Relaxed structures: Ba2ZnO2Cl2

In Ba2ZnO2Cl2, one Zn atom in 6 was replaced by Cd or Sb. All runs used one cell of 42 atoms, in which the atoms and the lattice relaxed.

Ba2ZnO2Cl2 (C2/m), relaxed in HSE06:
{"group": "C2/m", "cell": {"a": 11.661, "b": 4.17, "c": 7.895, "beta": 120.78}, "sites": [["Ba", "4i", 0.1951, 0, 0.7517], ["Cl", "4i", 0.0684, 0.5, 0.3509], ["O", "4i", 0.1702, 0, 0.0627], ["Zn", "2a", 0, 0, 0]]}

Ba2ZnO2Cl2 (C2/m), relaxed in PBEsol:
{"group": "C2/m", "cell": {"a": 11.503, "b": 4.119, "c": 7.728, "beta": 120.82}, "sites": [["Ba", "4i", 0.1929, 0, 0.7466], ["Cl", "4i", 0.0665, 0.5, 0.347], ["O", "4i", 0.172, 0, 0.0645], ["Zn", "2a", 0, 0, 0]]}

Ba2ZnO2Cl2 (C2/m), relaxed in r2SCAN+D3(BJ):
{"group": "C2/m", "cell": {"a": 11.598, "b": 4.139, "c": 7.789, "beta": 121.09}, "sites": [["Ba", "4i", 0.1924, 0, 0.7465], ["Cl", "4i", 0.0671, 0.5, 0.3467], ["O", "4i", 0.1708, 0, 0.0641], ["Zn", "2a", 0, 0, 0]]}

Ba2ZnO2Cl2 (C2/m), relaxed in HISS:
{"group": "C2/m", "cell": {"a": 11.635, "b": 4.147, "c": 7.827, "beta": 120.84}, "sites": [["Ba", "4i", 0.1942, 0, 0.7499], ["Cl", "4i", 0.0677, 0.5, 0.3496], ["O", "4i", 0.1695, 0, 0.0628], ["Zn", "2a", 0, 0, 0]]}

Cd substituting for Zn in Ba2ZnO2Cl2 (C2/m), 1 in 6, relaxed in HSE06:
{"group": "C2/m", "cell": {"a": 14.022, "b": 12.52, "c": 11.767, "beta": 105.32}, "sites": [["Ba", "4i", 0.122, 0, 0.3248], ["Ba", "4i", 0.1246, 0.5, 0.8206], ["Ba", "8j", 0.124, 0.3343, 0.3192], ["Ba", "8j", 0.1254, 0.1683, 0.8162], ["Cd", "2a", 0, 0, 0], ["Cl", "4i", 0.1745, 0.5, 0.107], ["Cl", "4i", 0.1762, 0, 0.6076], ["Cl", "8j", 0.1722, 0.1632, 0.1052], ["Cl", "8j", 0.1769, 0.3337, 0.6078], ["O", "4i", 0.0304, 0.5, 0.3619], ["O", "4i", 0.0358, 0, 0.8461], ["O", "8j", 0.0313, 0.3338, 0.8623], ["O", "8j", 0.0314, 0.1704, 0.363], ["Zn", "2d", 0, 0.5, 0.5], ["Zn", "4g", 0, 0.3337, 0], ["Zn", "4h", 0, 0.172, 0.5]]}

Cd substituting for Zn in Ba2ZnO2Cl2 (C2/m), 1 in 6, relaxed in PBEsol:
{"group": "C2/m", "cell": {"a": 13.748, "b": 12.368, "c": 11.602, "beta": 105.6}, "sites": [["Ba", "4i", 0.1242, 0, 0.3253], ["Ba", "4i", 0.1272, 0.5, 0.8206], ["Ba", "8j", 0.1266, 0.3344, 0.3194], ["Ba", "8j", 0.1281, 0.1686, 0.8167], ["Cd", "2a", 0, 0, 0], ["Cl", "4i", 0.1728, 0.5, 0.1068], ["Cl", "4i", 0.1739, 0, 0.6079], ["Cl", "8j", 0.1707, 0.1634, 0.1057], ["Cl", "8j", 0.1751, 0.3339, 0.6072], ["O", "4i", 0.0314, 0.5, 0.361], ["O", "4i", 0.0372, 0, 0.8449], ["O", "8j", 0.0323, 0.1706, 0.362], ["O", "8j", 0.0323, 0.3338, 0.8614], ["Zn", "2d", 0, 0.5, 0.5], ["Zn", "4g", 0, 0.3341, 0], ["Zn", "4h", 0, 0.1723, 0.5]]}

Cd substituting for Zn in Ba2ZnO2Cl2 (C2/m), 1 in 6, relaxed in r2SCAN:
{"group": "C2/m", "cell": {"a": 13.933, "b": 12.496, "c": 11.728, "beta": 105.2}, "sites": [["Ba", "4i", 0.1232, 0, 0.3247], ["Ba", "4i", 0.1264, 0.5, 0.82], ["Ba", "8j", 0.1256, 0.3344, 0.3188], ["Ba", "8j", 0.1272, 0.1685, 0.816], ["Cd", "2a", 0, 0, 0], ["Cl", "4i", 0.1734, 0.5, 0.1065], ["Cl", "4i", 0.1746, 0, 0.6075], ["Cl", "8j", 0.1707, 0.1632, 0.105], ["Cl", "8j", 0.176, 0.3341, 0.6072], ["O", "4i", 0.0307, 0.5, 0.362], ["O", "4i", 0.0367, 0, 0.8456], ["O", "8j", 0.0317, 0.1708, 0.363], ["O", "8j", 0.0318, 0.3339, 0.8625], ["Zn", "2d", 0, 0.5, 0.5], ["Zn", "4g", 0, 0.3341, 0], ["Zn", "4h", 0, 0.1723, 0.5]]}

Cd substituting for Zn in Ba2ZnO2Cl2 (C2/m), 1 in 6, relaxed in r2SCAN+D3(BJ):
{"group": "C2/m", "cell": {"a": 13.811, "b": 12.422, "c": 11.698, "beta": 105.42}, "sites": [["Ba", "4i", 0.1241, 0, 0.3247], ["Ba", "4i", 0.1273, 0.5, 0.8199], ["Ba", "8j", 0.1267, 0.3344, 0.3188], ["Ba", "8j", 0.1283, 0.1687, 0.8161], ["Cd", "2a", 0, 0, 0], ["Cl", "4i", 0.1726, 0.5, 0.106], ["Cl", "4i", 0.1734, 0, 0.6071], ["Cl", "8j", 0.1701, 0.1635, 0.1049], ["Cl", "8j", 0.1751, 0.3342, 0.6064], ["O", "4i", 0.0312, 0.5, 0.362], ["O", "4i", 0.0373, 0, 0.8456], ["O", "8j", 0.0321, 0.1708, 0.363], ["O", "8j", 0.0322, 0.3339, 0.8624], ["Zn", "2d", 0, 0.5, 0.5], ["Zn", "4g", 0, 0.3343, 0], ["Zn", "4h", 0, 0.1724, 0.5]]}

Cd substituting for Zn in Ba2ZnO2Cl2 (C2/m), 1 in 6, relaxed in HISS:
{"group": "C2/m", "cell": {"a": 13.912, "b": 12.449, "c": 11.739, "beta": 105.54}, "sites": [["Ba", "4i", 0.1229, 0, 0.3249], ["Ba", "4i", 0.1256, 0.5, 0.8205], ["Ba", "8j", 0.1249, 0.3343, 0.3191], ["Ba", "8j", 0.1265, 0.1684, 0.8162], ["Cd", "2a", 0, 0, 0], ["Cl", "4i", 0.1741, 0.5, 0.107], ["Cl", "4i", 0.1755, 0, 0.6077], ["Cl", "8j", 0.1718, 0.1633, 0.1053], ["Cl", "8j", 0.1766, 0.3338, 0.6077], ["O", "4i", 0.0305, 0.5, 0.3627], ["O", "4i", 0.0361, 0, 0.8469], ["O", "8j", 0.0314, 0.3337, 0.8631], ["O", "8j", 0.0315, 0.1705, 0.3637], ["Zn", "2d", 0, 0.5, 0.5], ["Zn", "4g", 0, 0.3338, 0], ["Zn", "4h", 0, 0.1719, 0.5]]}

Sb substituting for Zn in Ba2ZnO2Cl2 (C2/m), 1 in 6, spin-polarized, relaxed in HSE06:
42
Lattice="-1.7772 6.2877 -6.9669 -1.7772 -6.2877 -6.9669 -11.5709 0 0.2336" pbc="T T T"
O -13.488 -0.113 -13.461
Ba -6.814 -0.044 -12.075
Cl -4.226 -2.114 -11.302
Cl -9.974 -0.03 -11.329
Cl -4.261 2.338 -11.011
Cl -7.004 -2.172 -9.292
Cl -12.748 0.061 -9.234
Cl -7.04 1.979 -9.174
Ba -4.447 -4.133 -8.697
Ba -4.342 -0.001 -8.598
Ba -10.134 -2.123 -8.508
Ba -10.124 2.058 -8.502
Ba -4.291 4.193 -8.538
O -3.52 -2.149 -7.359
O -3.518 2.072 -7.323
O -9.294 4.198 -7.285
O -9.312 -4.249 -7.224
O -9.31 -0.048 -7.245
Sb -1.783 -5.384 -6.962
Zn -1.783 -2.178 -6.962
Zn -1.783 2.049 -6.962
Zn -7.568 -4.244 -6.845
Zn -7.568 0.002 -6.845
Zn -7.568 4.163 -6.845
O -5.824 -4.249 -6.466
O -5.826 -0.048 -6.445
O -11.618 2.072 -6.367
O -5.842 4.198 -6.405
O -11.616 -2.149 -6.331
Ba -5.002 -2.123 -5.182
Ba -5.012 2.058 -5.188
Ba -10.845 4.193 -5.152
Ba -10.794 -0.001 -5.092
Ba -10.689 -4.133 -4.993
Cl -2.388 0.061 -4.456
Cl -8.096 1.979 -4.516
Cl -8.132 -2.172 -4.398
Cl -10.875 2.338 -2.679
Cl -10.91 -2.114 -2.388
Cl -5.162 -0.03 -2.361
Ba -8.322 -0.044 -1.615
O -1.648 -0.113 -0.229

Sb substituting for Zn in Ba2ZnO2Cl2 (C2/m), 1 in 6, spin-polarized, relaxed in PBEsol:
42
Lattice="-1.7701 6.1911 -6.8314 -1.7701 -6.1911 -6.8314 -11.4204 0 0.2023" pbc="T T T"
O -13.303 -0.084 -13.207
Ba -6.744 -0.033 -11.807
Cl -4.189 -2.094 -11.132
Cl -9.867 -0.02 -11.13
Cl -4.193 2.27 -10.806
Cl -6.92 -2.115 -9.117
Cl -12.6 0.019 -9.062
Cl -6.943 1.989 -9.017
Ba -4.41 -4.092 -8.567
Ba -4.306 -0.012 -8.462
Ba -10.027 -2.098 -8.406
Ba -10.012 2.028 -8.396
Ba -4.262 4.137 -8.396
O -3.506 -2.128 -7.22
O -3.504 2.033 -7.184
O -9.2 4.136 -7.179
O -9.217 -4.179 -7.116
O -9.215 -0.05 -7.138
Sb -1.775 -5.251 -6.826
Zn -1.775 -2.142 -6.826
Zn -1.775 2.015 -6.826
Zn -7.486 -4.178 -6.725
Zn -7.486 -0.013 -6.725
Zn -7.486 4.103 -6.725
O -5.754 -4.179 -6.335
O -5.756 -0.05 -6.312
O -11.467 2.033 -6.266
O -5.771 4.136 -6.271
O -11.465 -2.128 -6.231
Ba -4.959 2.028 -5.054
Ba -10.709 4.137 -5.054
Ba -4.944 -2.098 -5.044
Ba -10.665 -0.012 -4.989
Ba -10.562 -4.092 -4.884
Cl -2.371 0.019 -4.388
Cl -8.028 1.989 -4.434
Cl -8.051 -2.115 -4.334
Cl -10.778 2.27 -2.645
Cl -10.782 -2.094 -2.319
Cl -5.104 -0.02 -2.321
Ba -8.227 -0.033 -1.644
O -1.668 -0.084 -0.243

Sb substituting for Zn in Ba2ZnO2Cl2 (C2/m), 1 in 6, spin-polarized, relaxed in r2SCAN:
42
Lattice="-1.7643 6.2642 -6.9367 -1.7643 -6.2642 -6.9367 -11.5293 0 0.2433" pbc="T T T"
O -13.412 -0.106 -13.386
Ba -6.763 -0.036 -11.987
Cl -4.19 -2.111 -11.293
Cl -9.917 -0.018 -11.27
Cl -4.186 2.304 -10.957
Cl -6.962 -2.137 -9.248
Cl -12.696 0.022 -9.183
Cl -6.984 2.015 -9.153
Ba -4.422 -4.133 -8.681
Ba -4.321 -0.008 -8.573
Ba -10.101 -2.122 -8.495
Ba -10.079 2.054 -8.484
Ba -4.281 4.18 -8.511
O -3.502 -2.149 -7.323
O -3.501 2.059 -7.282
O -9.251 4.189 -7.258
O -9.27 -4.232 -7.19
O -9.265 -0.051 -7.217
Sb -1.77 -5.35 -6.932
Zn -1.77 -2.168 -6.932
Zn -1.77 2.049 -6.932
Zn -7.534 -4.235 -6.81
Zn -7.534 -0.022 -6.81
Zn -7.534 4.163 -6.81
O -5.798 -4.232 -6.43
O -5.803 -0.051 -6.403
O -5.818 4.189 -6.362
O -11.567 -2.149 -6.297
O -11.568 2.059 -6.338
Ba -4.968 -2.122 -5.125
Ba -4.989 2.054 -5.136
Ba -10.788 4.18 -5.109
Ba -10.748 -0.008 -5.047
Ba -10.647 -4.133 -4.939
Cl -8.084 2.015 -4.467
Cl -8.107 -2.137 -4.371
Cl -2.372 0.022 -4.437
Cl -10.883 2.304 -2.663
Cl -10.879 -2.111 -2.327
Cl -5.152 -0.018 -2.35
Ba -8.306 -0.036 -1.633
O -1.657 -0.106 -0.234

Sb substituting for Zn in Ba2ZnO2Cl2 (C2/m), 1 in 6, spin-polarized, relaxed in r2SCAN+D3(BJ):
42
Lattice="-1.766 6.2194 -6.8745 -1.766 -6.2194 -6.8745 -11.503 0 0.2317" pbc="T T T"
O -13.389 -0.105 -13.278
Ba -6.75 -0.032 -11.861
Cl -4.178 -2.098 -11.204
Cl -9.898 -0.017 -11.18
Cl -4.173 2.28 -10.86
Cl -6.954 -2.12 -9.165
Cl -12.677 0.012 -9.105
Cl -6.977 2.014 -9.082
Ba -4.415 -4.112 -8.614
Ba -4.319 -0.011 -8.506
Ba -10.086 -2.11 -8.443
Ba -10.069 2.041 -8.432
Ba -4.286 4.157 -8.442
O -3.503 -2.137 -7.258
O -9.251 -0.05 -7.166
O -3.502 2.045 -7.217
O -9.236 4.162 -7.209
O -9.257 -4.204 -7.137
Sb -1.771 -5.305 -6.869
Zn -1.771 -2.153 -6.869
Zn -1.771 2.042 -6.869
Zn -7.523 -4.208 -6.754
Zn -7.523 -0.023 -6.754
Zn -7.523 4.137 -6.754
O -5.789 -4.204 -6.37
O -5.795 -0.05 -6.342
O -11.544 2.045 -6.29
O -5.81 4.162 -6.298
O -11.543 -2.137 -6.25
Ba -4.959 -2.11 -5.064
Ba -4.977 2.041 -5.075
Ba -10.759 4.157 -5.065
Ba -10.727 -0.011 -5.001
Ba -10.631 -4.112 -4.893
Cl -2.369 0.012 -4.402
Cl -8.068 2.014 -4.426
Cl -8.092 -2.12 -4.342
Cl -10.873 2.28 -2.647
Cl -10.868 -2.098 -2.303
Cl -5.148 -0.017 -2.327
Ba -8.296 -0.032 -1.646
O -1.657 -0.105 -0.229

Sb substituting for Zn in Ba2ZnO2Cl2 (C2/m), 1 in 6, spin-polarized, relaxed in HISS:
42
Lattice="-1.7783 6.2495 -6.9155 -1.7783 -6.2495 -6.9155 -11.5384 0 0.2218" pbc="T T T"
O -13.476 -0.115 -13.38
Ba -6.802 -0.041 -11.966
Cl -9.959 -0.02 -11.255
Cl -4.219 -2.109 -11.231
Cl -4.254 2.316 -10.923
Cl -6.985 -2.151 -9.227
Cl -12.723 0.044 -9.18
Cl -7.022 1.98 -9.118
Ba -4.434 -4.114 -8.64
Ba -10.118 -2.111 -8.468
Ba -4.34 -0.002 -8.543
Ba -10.106 2.047 -8.463
Ba -4.29 4.172 -8.476
O -3.51 -2.135 -7.302
O -3.508 2.058 -7.263
O -9.284 -4.225 -7.18
O -9.28 -0.048 -7.204
O -9.265 4.175 -7.245
Sb -1.784 -5.35 -6.91
Zn -1.784 -2.157 -6.91
Zn -1.784 2.043 -6.91
Zn -7.553 -4.223 -6.799
Zn -7.553 -0.003 -6.799
Zn -7.553 4.14 -6.799
O -5.822 -4.225 -6.419
O -5.826 -0.048 -6.395
O -5.841 4.175 -6.354
O -11.596 -2.135 -6.297
O -11.597 2.058 -6.336
Ba -4.988 -2.111 -5.131
Ba -10.765 -0.002 -5.056
Ba -5 2.047 -5.135
Ba -10.816 4.172 -5.123
Ba -10.672 -4.114 -4.959
Cl -8.083 1.98 -4.481
Cl -8.12 -2.151 -4.372
Cl -2.383 0.044 -4.419
Cl -10.852 2.316 -2.676
Cl -10.886 -2.109 -2.368
Cl -5.147 -0.02 -2.344
Ba -8.304 -0.041 -1.633
O -1.63 -0.115 -0.219
